KSrHgAs (F-43m)

KSrHgAs was derived from KSrHgSb (F-43m) by replacing Sb by As.

The geometry is from r2SCAN (VASP, 450 eV cutoff) under symmetry constraints. Single-point runs followed with the hybrid HSE06 (VASP). Values from PBEsol (VASP) follow a separate relaxation.

Computing times, on virtual CPUs of a shared Intel Xeon server
Method | k-points | One run
r2SCAN (VASP) | 6×6×6 | not given
PBEsol (VASP) | 6×6×6 | not given
r2SCAN+D3(BJ) (GPAW) | 6×6×6 | 1.8 min on 2 CPUs
HSE06 (VASP) | 3×3×3 | not given
One run is the wall time to compute the 4-atom cell from scratch, at fixed geometry with those k-points, plus any analysis of its bands, orbitals and charges, which differs between methods.

Spin-orbit coupling is left out of the properties listed below, though the crystal holds Hg. For the thermal conductivity, force constants were fitted to randomly displaced supercells, with k-meshes of their own, for the phonons' Boltzmann equation with three-phonon, four-phonon and isotope scattering. The crystal is perfect, ordered and at its 0 K volume, and conduction and scattering by electrons are left out. With r2SCAN or PBEsol, half of about 90 measured crystals came within a fifth and nine in ten within a factor of 2, not counting the softest and most anharmonic, for which no value is given. Heat that tunnels between modes is added, by Wigner's formula. Where no program gave Born charges under r2SCAN, PBEsol's were used, which in eleven tests changed a value by up to 4%. Where vibrations are sensitive to thermal motion, as here, PBEsol has typically come out a sixth too low. A random alloy can conduct several times less than an ordered one, and tens of times less if its masses differ widely.

The crystal is cubic (F-43m). Its primitive cell in fractional coordinates:
a, b, c = 5.514, 5.514, 5.514 Å; α, β, γ = 60°, 60°, 60°
K 0 0 0
Sr 0.5 0.5 0.5
As 0.25 0.25 0.25
Hg 0.75 0.75 0.75

Band gap (eV): r2SCAN gives 1.10, HSE06 gives 1.26, PBEsol gives 0.78
Formation energy (eV/atom): r2SCAN gives −0.733, PBEsol gives −0.596
Volume per atom (Å³): r2SCAN gives 29.64, PBEsol gives 28.57
Mean lattice thermal conductivity at 300 K (W/(m K)): r2SCAN gives 0.615

In r2SCAN the gap is indirect; the valence edge is mainly As p; the conduction edge is mainly Hg p and Sr d.

At 0 K, r2SCAN finds no imaginary vibration at the zone centre.